Relaxed structures: Sr2CaI6

In a sheet of Sr2CaI6, one I atom in 18 (next to 2 Ca and 1 Sr) was replaced by S, Se or Te. All runs used one cell of 27 atoms, in which the atoms and the in-plane lattice relaxed.

S substituting for I (next to 2 Ca and 1 Sr) in a sheet of Sr2CaI6, 1 in 18, spin-polarized, relaxed in HSE06:
27
Lattice="-2.6963 14.0514 0 -10.5651 -9.3117 0 0 0 16.6909" pbc="T T F"
I -6.119 -3.602 6.547
I -2.568 -0.294 6.487
I -4.292 8.691 6.487
I -7.169 1.101 6.605
I -3.442 4.196 6.614
I -8.05 5.691 6.605
I -9.801 -6.694 6.672
I -10.684 -2.093 6.672
I -11.818 2.589 6.726
Sr -5.932 11.002 8.168
Sr -7.043 -6.17 8.387
Sr -7.928 -1.559 8.387
Ca -0.098 0.112 8.436
Sr -4.434 1.612 8.372
Ca -0.901 4.683 8.405
Sr -5.32 6.229 8.372
Ca -1.847 9.227 8.436
Sr -8.997 3.13 8.451
S -3.188 11.529 9.233
I -5.137 -1.086 10.095
I -6.972 8.475 10.095
I -8.906 -4.137 10.178
I -9.834 0.468 10.172
I -1.731 2.163 10.174
I -6.259 3.655 10.204
I -10.76 5.293 10.172
I -2.605 6.718 10.174

S substituting for I (next to 2 Ca and 1 Sr) in a sheet of Sr2CaI6, 1 in 18, spin-polarized, relaxed in PBEsol:
27
Lattice="-2.6452 13.7853 0 -10.3134 -9.1255 0 0 0 16.6909" pbc="T T F"
I -5.947 -3.523 6.531
I -2.512 -0.267 6.483
I -4.196 8.509 6.483
I -7.033 1.107 6.602
I -3.373 4.117 6.595
I -7.888 5.558 6.602
I -9.573 -6.557 6.653
I -10.439 -2.048 6.653
I -11.564 2.545 6.74
Sr -5.772 10.803 8.181
Sr -6.867 -6.038 8.372
Sr -7.733 -1.528 8.372
Ca -0.112 0.142 8.449
Sr -4.347 1.591 8.372
Ca -0.884 4.595 8.389
Sr -5.213 6.103 8.372
Ca -1.815 9.017 8.449
Sr -8.809 3.074 8.496
S -3.064 11.323 9.19
I -5.007 -1.066 10.1
I -6.809 8.327 10.1
I -8.696 -4.051 10.171
I -9.6 0.433 10.187
I -1.706 2.155 10.184
I -6.118 3.59 10.232
I -10.522 5.234 10.187
I -2.551 6.557 10.184

S substituting for I (next to 2 Ca and 1 Sr) in a sheet of Sr2CaI6, 1 in 18, spin-polarized, relaxed in r2SCAN:
27
Lattice="-2.6825 13.9796 0 -10.5296 -9.2677 0 0 0 16.6909" pbc="T T F"
I -6.098 -3.586 6.533
I -2.56 -0.305 6.474
I -4.279 8.656 6.474
I -7.14 1.09 6.582
I -3.425 4.174 6.594
I -8.017 5.664 6.582
I -9.766 -6.663 6.653
I -10.644 -2.085 6.653
I -11.764 2.574 6.708
Sr -5.917 10.943 8.189
Sr -7.021 -6.143 8.391
Sr -7.901 -1.552 8.391
Ca -0.098 0.112 8.433
Sr -4.416 1.601 8.368
Sr -8.955 3.113 8.448
Ca -0.895 4.66 8.4
Sr -5.299 6.198 8.368
Ca -1.838 9.18 8.433
S -3.176 11.469 9.253
I -5.126 -1.076 10.123
I -6.949 8.422 10.123
I -8.881 -4.12 10.195
I -9.802 0.467 10.187
I -1.721 2.151 10.182
I -6.23 3.636 10.22
I -10.721 5.258 10.187
I -2.591 6.684 10.182

Se substituting for I (next to 2 Ca and 1 Sr) in a sheet of Sr2CaI6, 1 in 18, spin-polarized, relaxed in HSE06:
27
Lattice="-2.7043 14.0929 0 -10.5991 -9.3398 0 0 0 16.6909" pbc="T T F"
I -6.146 -3.615 6.518
I -2.566 -0.313 6.512
I -4.303 8.737 6.512
I -9.836 -6.702 6.643
I -10.716 -2.112 6.643
I -7.184 1.115 6.6
I -3.459 4.207 6.611
I -8.064 5.7 6.6
I -11.851 2.596 6.773
Sr -6.004 11.025 8.181
Sr -7.067 -6.19 8.353
Sr -7.955 -1.563 8.353
Ca -0.084 0.159 8.428
Sr -4.446 1.615 8.37
Ca -0.904 4.697 8.386
Sr -5.335 6.249 8.37
Ca -1.822 9.217 8.428
Sr -9.021 3.14 8.456
Se -3.217 11.559 9.449
I -8.93 -4.149 10.139
I -5.185 -1.082 10.086
I -7.021 8.481 10.086
I -9.841 0.451 10.155
I -1.735 2.19 10.162
I -6.272 3.667 10.196
I -10.779 5.334 10.155
I -2.604 6.719 10.162

Se substituting for I (next to 2 Ca and 1 Sr) in a sheet of Sr2CaI6, 1 in 18, spin-polarized, relaxed in PBEsol:
27
Lattice="-2.6534 13.8279 0 -10.3401 -9.1527 0 0 0 16.6909" pbc="T T F"
I -5.978 -3.537 6.493
I -2.507 -0.277 6.498
I -4.201 8.548 6.498
I -9.602 -6.561 6.624
I -10.464 -2.069 6.624
I -7.052 1.129 6.609
I -3.389 4.129 6.594
I -7.902 5.56 6.609
I -11.593 2.554 6.795
Sr -5.835 10.828 8.169
Sr -6.886 -6.055 8.337
Sr -7.753 -1.533 8.337
Ca -0.1 0.189 8.439
Sr -4.357 1.595 8.371
Ca -0.887 4.609 8.372
Sr -5.226 6.124 8.371
Ca -1.792 9.006 8.439
Sr -8.832 3.084 8.523
Se -3.089 11.355 9.407
I -8.713 -4.061 10.134
I -5.042 -1.07 10.08
I -6.849 8.347 10.08
I -9.606 0.407 10.175
I -1.708 2.178 10.172
I -6.12 3.605 10.231
I -10.542 5.285 10.175
I -2.55 6.563 10.172

Se substituting for I (next to 2 Ca and 1 Sr) in a sheet of Sr2CaI6, 1 in 18, spin-polarized, relaxed in r2SCAN:
27
Lattice="-2.6906 14.0218 0 -10.5592 -9.2952 0 0 0 16.6909" pbc="T T F"
I -6.123 -3.598 6.501
I -2.556 -0.318 6.496
I -4.286 8.697 6.496
I -9.798 -6.672 6.628
I -10.675 -2.103 6.628
I -7.156 1.109 6.579
I -3.443 4.185 6.594
I -8.031 5.669 6.579
I -11.792 2.583 6.751
Sr -5.985 10.967 8.192
Sr -7.041 -6.161 8.354
Sr -7.924 -1.556 8.354
Ca -0.083 0.155 8.425
Sr -4.428 1.605 8.369
Ca -0.899 4.674 8.384
Sr -5.313 6.218 8.369
Ca -1.813 9.173 8.425
Sr -8.977 3.123 8.461
Se -3.202 11.501 9.459
I -5.171 -1.076 10.111
I -6.995 8.433 10.111
I -8.899 -4.131 10.156
I -9.805 0.446 10.172
I -1.725 2.176 10.172
I -6.241 3.648 10.218
I -10.737 5.304 10.172
I -2.591 6.688 10.172

Te substituting for I (next to 2 Ca and 1 Sr) in a sheet of Sr2CaI6, 1 in 18, spin-polarized, relaxed in HSE06:
27
Lattice="-2.7155 14.1515 0 -10.6507 -9.38 0 0 0 16.6909" pbc="T T F"
I -6.187 -3.633 6.465
I -2.557 -0.339 6.544
I -4.311 8.803 6.544
I -9.89 -6.725 6.603
I -10.772 -2.131 6.603
I -7.212 1.141 6.595
I -3.484 4.222 6.598
I -8.087 5.705 6.595
I -11.907 2.606 6.863
Sr -6.101 11.056 8.182
Sr -7.103 -6.217 8.295
Sr -7.994 -1.571 8.295
Ca -0.909 4.716 8.349
Ca -0.067 0.218 8.427
Sr -4.462 1.621 8.362
Sr -5.355 6.277 8.362
Ca -1.792 9.208 8.427
Sr -9.052 3.154 8.478
Te -3.274 11.599 9.82
I -8.967 -4.166 10.073
I -5.254 -1.081 10.057
I -9.85 0.419 10.133
I -1.744 2.233 10.141
I -10.805 5.399 10.133
I -2.604 6.715 10.141
I -7.091 8.493 10.057
I -6.281 3.686 10.186

Te substituting for I (next to 2 Ca and 1 Sr) in a sheet of Sr2CaI6, 1 in 18, spin-polarized, relaxed in PBEsol:
27
Lattice="-2.6651 13.8888 0 -10.3877 -9.1934 0 0 0 16.6909" pbc="T T F"
I -6.016 -3.554 6.433
I -2.5 -0.295 6.525
I -4.208 8.608 6.525
I -9.657 -6.58 6.585
I -10.519 -2.092 6.585
I -7.072 1.155 6.603
I -3.414 4.145 6.591
I -7.919 5.568 6.603
I -11.658 2.563 6.898
Sr -5.927 10.863 8.156
Sr -6.918 -6.081 8.274
Sr -7.789 -1.541 8.274
Ca -0.892 4.629 8.344
Ca -0.087 0.248 8.437
Sr -4.371 1.6 8.369
Sr -5.245 6.155 8.369
Ca -1.766 8.997 8.437
Sr -8.86 3.1 8.537
Te -3.147 11.396 9.784
I -5.105 -1.076 10.049
I -6.917 8.369 10.049
I -8.742 -4.077 10.069
I -9.609 0.377 10.147
I -10.564 5.352 10.147
I -1.715 2.216 10.158
I -6.132 3.623 10.222
I -2.549 6.566 10.158

Te substituting for I (next to 2 Ca and 1 Sr) in a sheet of Sr2CaI6, 1 in 18, spin-polarized, relaxed in r2SCAN:
27
Lattice="-2.7016 14.0789 0 -10.6132 -9.3352 0 0 0 16.6909" pbc="T T F"
I -6.17 -3.617 6.444
I -2.547 -0.343 6.528
I -4.294 8.762 6.528
I -9.856 -6.696 6.588
I -10.734 -2.121 6.588
I -7.18 1.133 6.574
I -3.467 4.201 6.581
I -8.052 5.676 6.574
I -11.852 2.592 6.845
Sr -6.085 10.997 8.186
Sr -7.079 -6.188 8.295
Sr -7.966 -1.565 8.295
Ca -0.903 4.693 8.348
Ca -0.066 0.211 8.427
Sr -4.443 1.61 8.361
Sr -5.332 6.246 8.361
Ca -1.784 9.165 8.427
Sr -9.008 3.137 8.478
Te -3.268 11.537 9.841
I -8.938 -4.148 10.091
I -5.239 -1.076 10.081
I -9.813 0.415 10.149
I -10.764 5.368 10.149
I -7.066 8.447 10.081
I -1.733 2.218 10.152
I -6.251 3.666 10.207
I -2.59 6.684 10.152
